Computed properties of CdHg3Zn2Te6 (P3m1)

The starting structure is that of ZnTe (P6_3mc), with 1/2 of the Zn replaced by Hg and 1/6 of the Zn replaced by Cd in one ordered arrangement.

How was it computed?
r2SCAN: meta-GGA DFT (VASP), gave the structure
HSE06: hybrid DFT (VASP), at the r2SCAN geometry
PBEsol: plane-wave DFT (VASP), relaxed for itself

Computing times, on virtual CPUs of a shared Intel Xeon server
Method | k-points | One run
r2SCAN (VASP) | 6×6×1 | not given
r2SCAN (GPAW) | 6×6×1 | 47 min on 8 CPUs
PBEsol (VASP) | 6×6×1 | not given
HSE06 (VASP) | 4×4×1 | not given
One run is the wall time to compute the 12-atom cell from scratch, at fixed geometry with those k-points, plus any analysis of its bands, orbitals and charges, which differs between methods.

Spin-orbit coupling is left out of the properties listed below, though the crystal holds Hg and Te.

Where are the atoms?
{"space_group": "P3m1 (No. 156)", "abc_angstrom": [4.527, 4.527, 22.426], "angles": [90, 90, 120], "sites": [["Zn", "1a", 0, 0, 0.8341], ["Zn", "1b", 0.3333, 0.6667, 0.334], ["Cd", "1a", 0, 0, 0.4959], ["Te", "1b", 0.3333, 0.6667, 0.8688], ["Te", "1a", 0, 0, 0.7155], ["Te", "1b", 0.3333, 0.6667, 0.5423], ["Te", "1a", 0, 0, 0.3692], ["Te", "1b", 0.3333, 0.6667, 0.2156], ["Te", "1a", 0, 0, 0.0426], ["Hg", "1b", 0.3333, 0.6667, 0.9952], ["Hg", "1b", 0.3333, 0.6667, 0.6683], ["Hg", "1a", 0, 0, 0.1685]]}

What does the calculation predict?
Property | r2SCAN | HSE06 | PBEsol
Band gap (eV) | 0.23 | 0.58 | 0.00
Formation energy (eV/atom) | −0.350 | n/a | −0.240
Volume per atom (Å³) | 33.16 | n/a | 32.34

The r2SCAN gap is so narrow that the bands may be crossed or inverted. In GPAW, r2SCAN gives a band gap of 0.33 eV.

What is known of its stability?
At 0 K, the machine-learned potential SevenNet-l3i5 finds no imaginary vibration in a supercell of 48 atoms.